Crystal record: MgSiCSe (R3m)

MgSiCSe was modelled from MgGeCSe (R3m; itself made from InAs by substitution) by replacing Ge by Si.

How was it computed?
VASP relaxed the cell in PBEsol, with PBE PAW potentials (C, Mg, Si, Se), a 520 eV cutoff, Gaussian smearing of 0.1 eV. A copy was also relaxed with the machine-learned potential MACE-MPA-0.

Computing times, on virtual CPUs of a shared server
Method | k-points | One run
PBEsol (VASP) | 11×11×11 | 64 s on 1 CPU
MACE-MPA-0 | n/a | under 1 s on 1 CPU
One run is the wall time to compute the 4-atom cell from scratch, at fixed geometry with those k-points, plus any analysis of its bands, orbitals and charges, which differs between methods.

The formation energy's elemental references include diamond-cubic C.

Where are the atoms?
data_MgSiCSe
_symmetry_space_group_name_H-M 'R3m'
_symmetry_Int_Tables_number 160
_cell_length_a 3.657
_cell_length_b 3.657
_cell_length_c 19.068
_cell_angle_alpha 90
_cell_angle_beta 90
_cell_angle_gamma 120
loop_
_atom_site_label
_atom_site_fract_x
_atom_site_fract_y
_atom_site_fract_z
C1 0 0 0.4942
Mg1 0 0 0.8495
Si1 0 0 0.4047
Se1 0 0 0.0016

Mg has 3 C at 2.15 and 1 Se at 2.90 Å; Si has 1 C at 1.71 and 3 Se at 2.50 Å.

What does the calculation predict?
Property | PBEsol | MACE-MPA-0
Band gap (eV) | 0.25 | n/a
Formation energy (eV/atom) | 0.179 | 0.114
Volume per atom (Å³) | 18.40 | 18.81
Bulk modulus (GPa) | n/a | 48
Highest TO phonon at Γ (cm⁻¹) | 989 | 764

The PBEsol gap is so narrow that the bands may be crossed or inverted.

What is known of its stability?
At 0 K, PBEsol finds no imaginary vibration at the zone centre. In PBEsol it is unstable against its elements.